Computed properties of Ge8S5SeTe2 (P2/m)

This crystal was modelled from Pb8S5SeTe2 (P2/m; itself made from PbS by substitution) by replacing Pb by Ge.

r2SCAN: meta-GGA DFT (VASP), gave the structure
PBEsol: plane-wave DFT (VASP), relaxed for itself
MACE-MPA-0: machine-learned potential, relaxed for itself

Computing times, on virtual CPUs of a shared Intel Xeon server
Method | k-points | One run
r2SCAN (VASP) | 5×9×3 | not given
r2SCAN (GPAW) | 5×9×3 | 8.4 min on 8 CPUs
PBEsol (VASP) | 5×9×3 | not given
HSE06 (VASP) | 3×5×2 | not given
MACE-MPA-0 | n/a | under 1 s on 1 CPU
One run is the wall time to compute the 16-atom cell from scratch, at fixed geometry with those k-points, plus any analysis of its bands, orbitals and charges, which differs between methods.

A machine-learned potential finds that this structure, once disturbed, distorts and gains at least 40 meV per atom. The formation energy's elemental references include the S8 molecule.

data_Ge8S5SeTe2
_symmetry_space_group_name_H-M 'P2/m'
_symmetry_Int_Tables_number 10
_cell_length_a 6.915
_cell_length_b 3.949
_cell_length_c 13.067
_cell_angle_alpha 90
_cell_angle_beta 99.56
_cell_angle_gamma 90
loop_
_atom_site_label
_atom_site_fract_x
_atom_site_fract_y
_atom_site_fract_z
S1 0.2312 0 0.7486
S2 0.2322 0.5 0.2436
S3 0 0 0
Se1 0.5 0 0.5
Te1 0.5 0.5 0
Te2 0 0.5 0.5
Ge1 0.1103 0 0.3568
Ge2 0.616 0.5 0.3743
Ge3 0.3303 0 0.1207
Ge4 0.1196 0.5 0.8633

At 0 K, MACE-MPA-0 finds it unstable, with imaginary vibration at the zone centre (down to 106i cm⁻¹).

Property | Method and value
Formation energy (eV/atom) | r2SCAN gives −0.073, PBEsol gives −0.185, MACE-MPA-0 gives −0.148
Volume per atom (Å³) | r2SCAN gives 21.99, PBEsol gives 20.97, MACE-MPA-0 gives 22.21
Bulk modulus (GPa) | MACE-MPA-0 gives 51

It has no band gap in r2SCAN.